Relaxed structures: Sn2ZnO3

In Sn2ZnO3, every Sn atom was replaced by Mg, Ge, Cd or Pb. Each began in the structure of Sn2ZnO3, and the atoms and the lattice relaxed within its symmetry.

Mg2ZnO3 (P4/mmm), unstable to distortion according to a learned potential, relaxed in rev-vdW-DF2 (VASP):
{"group": "P4/mmm", "cell": {"a": 3.994, "c": 11.662}, "sites": [["Mg", "1a", 0, 0, 0], ["Mg", "1c", 0.5, 0.5, 0], ["Mg", "2g", 0, 0, 0.3332], ["O", "2f", 0, 0.5, 0], ["O", "4i", 0, 0.5, 0.3366], ["Zn", "2h", 0.5, 0.5, 0.3416]]}

Pb2ZnO3 (P4mm), held on the lattice of Sn2ZnO3, relaxed in rev-vdW-DF2 (VASP):
{"group": "P4mm", "cell": {"a": 3.873, "c": 14.031}, "sites": [["O", "2c", 0, 0.5, 0.3443], ["O", "2c", 0, 0.5, 0.657], ["O", "2c", 0, 0.5, 0.9691], ["Pb", "1a", 0, 0, 0.0598], ["Pb", "1a", 0, 0, 0.4352], ["Pb", "1a", 0, 0, 0.7484], ["Pb", "1b", 0.5, 0.5, 0.2565], ["Zn", "1b", 0.5, 0.5, 0.6235], ["Zn", "1b", 0.5, 0.5, 0.9358]]}
